Relaxed structures: NaLiTaNbO6

Biaxial strain was applied to NaLiTaNbO6 in the (0001) plane. Positive strain is tensile. Indices refer to the conventional cell of the ordered crystal (R3). The atoms and the rest of the lattice relaxed, so that the only stress is the imposed one.

NaLiTaNbO6 (R3), -0.8% biaxial strain in the (0001) plane, relaxed in PBE (VASP):
{"group": "R3", "cell": {"a": 5.346, "c": 14.006}, "sites": [["Li", "3a", 0, 0, 0.284], ["Na", "3a", 0, 0, 0.7632], ["Nb", "3a", 0, 0, 0.997], ["O", "9b", 0.0589, 0.7222, 0.5677], ["O", "9b", 0.0935, 0.3426, 0.0654], ["Ta", "3a", 0, 0, 0.5001]]}

NaLiTaNbO6 (R3), -1.6% biaxial strain in the (0001) plane, relaxed in PBE (VASP):
{"group": "R3", "cell": {"a": 5.302, "c": 14.079}, "sites": [["Li", "3a", 0, 0, 0.7162], ["Na", "3a", 0, 0, 0.2353], ["Nb", "3a", 0, 0, 0.0033], ["O", "9b", 0.0039, 0.616, 0.7659], ["O", "9b", 0.0097, 0.4251, 0.268], ["Ta", "3a", 0, 0, 0.4999]]}

NaLiTaNbO6 (R3), -2.4% biaxial strain in the (0001) plane, relaxed in PBE (VASP) (doubtful):
{"group": "R3", "cell": {"a": 5.259, "c": 14.157}, "sites": [["Li", "3a", 0, 0, 0.716], ["Na", "3a", 0, 0, 0.2338], ["Nb", "3a", 0, 0, 0.0036], ["O", "9b", 0.0045, 0.6205, 0.7662], ["O", "9b", 0.0101, 0.4235, 0.2682], ["Ta", "3a", 0, 0, 0.5]]}

NaLiTaNbO6 (R3), -2.4% biaxial strain in the (0001) plane, other dimensions held, relaxed in PBE (VASP):
{"group": "R3", "cell": {"a": 5.259, "c": 13.938}, "sites": [["Li", "3a", 0, 0, 0.7174], ["Na", "3a", 0, 0, 0.2353], ["Nb", "3a", 0, 0, 0.0038], ["O", "9b", 0.0049, 0.6227, 0.7657], ["O", "9b", 0.0104, 0.4217, 0.2676], ["Ta", "3a", 0, 0, 0.5001]]}
